Computed properties of NiN2S2 (C2/m)

The starting structure is a calculated one from the Alexandria database (agm005959058).

Our DFT code relaxed the cell in r2SCAN+D3(BJ), with our DFT code's soft PAW datasets, plane waves to 500 eV, Gaussian smearing of 0.02 eV. A copy was also relaxed with the machine-learned potential PET-OMat-S+D3(BJ).

Computing times, on virtual CPUs of a shared AMD EPYC server
Method | k-points | One run
r2SCAN+D3(BJ) (our DFT code) | 9×9×3 | 38 s on 1 CPU
r2SCAN+D3(BJ) (VASP) | 9×9×3 | not given
r2SCAN+rVV10 (our DFT code) | 9×9×3 | 21 s on 1 CPU
TASK (VASP) | 9×9×3 | not given
HSE06+D3(BJ) (our DFT code) | 5×5×2 | 30 s on 1 CPU
HSE06+D3(BJ) (VASP) | 5×5×2 | not given
PET-OMat-S+D3(BJ) | n/a | under 1 s on 1 CPU
One run is the wall time to compute the 5-atom cell from scratch, at fixed geometry with those k-points, plus any analysis of its bands, orbitals and charges, which differs between methods. Semilocal runs correct the energies, forces and stresses of HSE06+D3(BJ) (our DFT code) and HSE06+D3(BJ) (VASP) for a coarse k-mesh, and a single run's time leaves them out.

The properties listed below are for a state with no moment on Ni. The formation energy's elemental references include the S8 molecule.

data_NiN2S2
_symmetry_space_group_name_H-M 'C2/m'
_symmetry_Int_Tables_number 12
_cell_length_a 5.743
_cell_length_b 3.312
_cell_length_c 9.422
_cell_angle_alpha 90
_cell_angle_beta 93.84
_cell_angle_gamma 90
loop_
_atom_site_label
_atom_site_fract_x
_atom_site_fract_y
_atom_site_fract_z
N1 0.0283 0 0.4457
S1 0.6805 0 0.1251
Ni1 0 0 0

Ni has 6 S at 2.25 Å.

Property | Method and value
Formation energy (eV/atom) | r2SCAN+D3(BJ) gives −0.238, PET-OMat-S+D3(BJ) gives −0.237

At 0 K, rVV10 in our DFT code finds almost no stiffness against one strain.